ZnTa3Ga (Cmmm)

ZnTa3Ga was modelled from BeTa3Ga (Cmmm; itself made from Be2Ta3 by substitution) by replacing Be by Zn.

Method
The geometry is from PBEsol (VASP, 450 eV cutoff) under symmetry constraints. Values from the machine-learned potential PET-OMat-S follow a separate relaxation.

Computing times, on virtual CPUs of a shared server
Method | k-points | One run
PBEsol (VASP) | 5×5×10 | 3.6 min on 1 CPU
PET-OMat-S | n/a | under 1 s on 1 CPU
One run is the wall time to compute the 10-atom cell from scratch, at fixed geometry with those k-points, plus any analysis of its bands, orbitals and charges, which differs between methods.

The density of states is a broadened average over interpolated bands, and can be 20% or more from the value at the Fermi level itself. The k-mesh alone can make changes of about 3% in the density of states, so its trend here is hardly resolved.

Structure
{"space_group": "Cmmm (No. 65)", "abc_angstrom": [9.621, 9.679, 3.458], "angles": [90, 90, 90], "sites": [["Zn", "4g", 0.3771, 0, 0], ["Ga", "4i", 0, 0.1249, 0], ["Ta", "4e", 0.25, 0.25, 0], ["Ta", "4j", 0, 0.3235, 0.5], ["Ta", "4h", 0.1779, 0, 0.5]]}

Properties
Method | Formation energy (eV/atom) | Volume per atom (Å³) | Bulk modulus (GPa) | Density of states within 0.4 eV of E_F (states/eV per atom)
PBEsol | −0.136 | 16.10 | n/a | 0.52
PET-OMat-S | −0.102 | 16.70 | 176 | n/a

It has no band gap in PBEsol, and the states at the Fermi level are mainly Ta d.

Stability
At 0 K, PET-OMat-S finds no imaginary vibration in a supercell of 20 atoms.